Orthorhombic LiCrAsO4 from first principles

The starting structure is that of LiCoPO4 (Pnma), with Co replaced by Cr, and P replaced by As.

VASP relaxed the atoms and the lattice in PBE+U, with PBE PAW potentials (Li_sv, O, Cr_pv, As), a 520 eV cutoff, Gaussian smearing of 0.05 eV, U = 3.7 eV on Cr d and 3×4×5 k-points along the computed cell's own vectors. r2SCAN was run once at that geometry, with no U, from the same starting spins. Its potential for Cr has the 3p shell in the core. The spins are collinear and spin–orbit coupling is left out, so no moment has an orbital part. An atom's moment is the part within a sphere round it, so the atoms' moments needn't add up to the cell's. In a test, such moments on V to Ni lay typically 0.2 to 0.4 μB from measured ordered moments. In a test, a search of spin orders like the one below ended with antiparallel spins for three in four known antiferromagnets, and with parallel ones for seven in eight ferromagnets.

Computing times, on virtual CPUs of a shared server
Method | k-points | Work | Runs | Total CPU time
PBE+U (VASP) | 3×4×5 | 1 cell of 28 atoms, relaxed | 6 | 4.7 h
r2SCAN (VASP) | 3×4×5 | 1 cell of 28 atoms, fixed geometry | 1 | 2 h
A total includes any relaxation, mostly from another method's geometry, and further runs for band edges, spin states, other properties or references, whose cells and meshes can differ.

The PBE+U formation energy is against the pure elements, each relaxed by the same method but with no U on Cr. It includes the fitted corrections of Wang et al. (2021) that the Materials Project uses: −0.687 eV for each O and −1.999 eV for each Cr. In a test on known compounds, such values lay typically 0.05 eV per atom from measured enthalpies, and over 0.18 in one case of ten. It doesn't show whether the crystal is stable against other compounds.

The crystal is orthorhombic (Pnma). Its 28-atom cell in extended XYZ format, in Å:
28
Lattice="9.7061 0 0 0 6.4633 0 0 0 5.1918" pbc="T T T"
Li 6.469 1.616 2.434
Li 8.09 4.847 5.03
Li 1.616 1.616 0.162
Li 3.237 4.847 2.758
O 6.296 4.847 4.097
O 8.263 1.616 1.501
O 1.443 4.847 3.69
O 3.41 1.616 1.095
O 6.189 1.616 4.594
O 8.371 4.847 1.998
O 1.336 1.616 3.194
O 3.517 4.847 0.598
O 6.01 3.429 1.685
O 6.01 6.266 1.685
O 8.549 0.197 4.28
O 8.549 3.034 4.28
O 1.157 3.429 0.911
O 1.157 6.266 0.911
O 3.696 0.197 3.507
O 3.696 3.034 3.507
Cr 4.853 0 0
Cr 0 0 2.596
Cr 4.853 3.232 0
Cr 0 3.232 2.596
As 6.647 4.847 2.42
As 7.913 1.616 5.016
As 1.793 4.847 0.176
As 3.06 1.616 2.772

Spin moments in μB, in the same order of atoms:
PBE+U: 0.00 0.00 0.00 0.00 0.00 0.00 0.00 0.00 0.00 0.00 0.00 0.00 0.01 −0.01 0.01 −0.01 −0.01 0.01 −0.01 0.01 3.73 −3.73 −3.73 3.73 0.00 0.00 0.00 0.00
r2SCAN: 0.00 0.00 0.00 0.00 0.00 0.00 0.00 0.00 0.00 0.00 0.00 0.00 0.01 −0.01 0.01 −0.01 −0.01 0.01 −0.01 0.01 3.68 −3.68 −3.68 3.68 0.00 0.00 0.00 0.00

Net spin moment of the 28-atom cell: PBE+U gives 0.00 μB, r2SCAN gives 0.00 μB
Formation energy: PBE+U gives −2.012 eV/atom
Volume: PBE+U gives 11.63 Å³ per atom

In PBE+U the state given has antiparallel spins that cancel, and a gap at the computed k-points. Its spins started with sizes of 4 μB on Cr. The crystal was first relaxed from a start with parallel spins, and two other patterns of signs were then tried at that geometry. The lower lay 26 meV per atom of Cr below the first state, so it was relaxed in its turn and is the one given. The first had parallel spins, with a net moment of 16.00 μB for this cell. An order that wasn't tried may lie lower. The relaxation kept the symmetry of the atoms and their starting spins. Any distortions of under 0.02 Å were then averaged out.